Relaxed structures: Ta2W3Sn

In Ta2W3Sn, every Sn atom was replaced by Ga, Ge or Pb. Each began in the structure of Ta2W3Sn, and the atoms and the lattice relaxed within its symmetry.

Ta2W3Sn (Cmmm), relaxed in BEEF-vdW (VASP):
{"group": "Cmmm", "cell": {"a": 4.529, "b": 13.703, "c": 3.386}, "sites": [["Sn", "2c", 0, 0.5, 0.5], ["Ta", "4j", 0, 0.1639, 0.5], ["W", "2a", 0, 0, 0], ["W", "4i", 0, 0.329, 0]]}

Ta2W3Ga (Cmmm), relaxed in PBEsol (GPAW):
{"group": "Cmmm", "cell": {"a": 4.401, "b": 13.265, "c": 3.31}, "sites": [["Ga", "2c", 0, 0.5, 0.5], ["Ta", "4j", 0, 0.1623, 0.5], ["W", "2a", 0, 0, 0], ["W", "4i", 0, 0.3335, 0]]}

Ta2W3Ga (Cmmm), relaxed in BEEF-vdW (VASP):
{"group": "Cmmm", "cell": {"a": 4.454, "b": 13.386, "c": 3.348}, "sites": [["Ga", "2c", 0, 0.5, 0.5], ["Ta", "4j", 0, 0.1625, 0.5], ["W", "2a", 0, 0, 0], ["W", "4i", 0, 0.334, 0]]}

Ta2W3Ge (Cmmm), relaxed in PBEsol (GPAW):
{"group": "Cmmm", "cell": {"a": 4.392, "b": 13.276, "c": 3.301}, "sites": [["Ge", "2c", 0, 0.5, 0.5], ["Ta", "4j", 0, 0.1635, 0.5], ["W", "2a", 0, 0, 0], ["W", "4i", 0, 0.3348, 0]]}

Ta2W3Ge (Cmmm), relaxed in BEEF-vdW (VASP):
{"group": "Cmmm", "cell": {"a": 4.447, "b": 13.391, "c": 3.341}, "sites": [["Ge", "2c", 0, 0.5, 0.5], ["Ta", "4j", 0, 0.1638, 0.5], ["W", "2a", 0, 0, 0], ["W", "4i", 0, 0.3353, 0]]}

Ta2W3Pb (Cmmm), relaxed in PBEsol (GPAW):
{"group": "Cmmm", "cell": {"a": 4.506, "b": 13.653, "c": 3.368}, "sites": [["Pb", "2c", 0, 0.5, 0.5], ["Ta", "4j", 0, 0.1646, 0.5], ["W", "2a", 0, 0, 0], ["W", "4i", 0, 0.3268, 0]]}

Ta2W3Pb (Cmmm), relaxed in BEEF-vdW (VASP):
{"group": "Cmmm", "cell": {"a": 4.57, "b": 13.819, "c": 3.409}, "sites": [["Pb", "2c", 0, 0.5, 0.5], ["Ta", "4j", 0, 0.1649, 0.5], ["W", "2a", 0, 0, 0], ["W", "4i", 0, 0.3264, 0]]}

Ta2W3Ga (Cmmm), held on the lattice of Ta2W3Sn, relaxed in r2SCAN (VASP):
{"group": "Cmmm", "cell": {"a": 4.501, "b": 13.612, "c": 3.373}, "sites": [["Ga", "2c", 0, 0.5, 0.5], ["Ta", "4j", 0, 0.162, 0.5], ["W", "2a", 0, 0, 0], ["W", "4i", 0, 0.3336, 0]]}

Ta2W3Ga (Cmmm), held on the lattice of Ta2W3Sn, relaxed in PBEsol (GPAW):
{"group": "Cmmm", "cell": {"a": 4.473, "b": 13.56, "c": 3.345}, "sites": [["Ga", "2c", 0, 0.5, 0.5], ["Ta", "4j", 0, 0.1623, 0.5], ["W", "2a", 0, 0, 0], ["W", "4i", 0, 0.3327, 0]]}

Ta2W3Ga (Cmmm), held on the lattice of Ta2W3Sn, relaxed in BEEF-vdW (VASP):
{"group": "Cmmm", "cell": {"a": 4.529, "b": 13.702, "c": 3.387}, "sites": [["Ga", "2c", 0, 0.5, 0.5], ["Ta", "4j", 0, 0.1625, 0.5], ["W", "2a", 0, 0, 0], ["W", "4i", 0, 0.3331, 0]]}
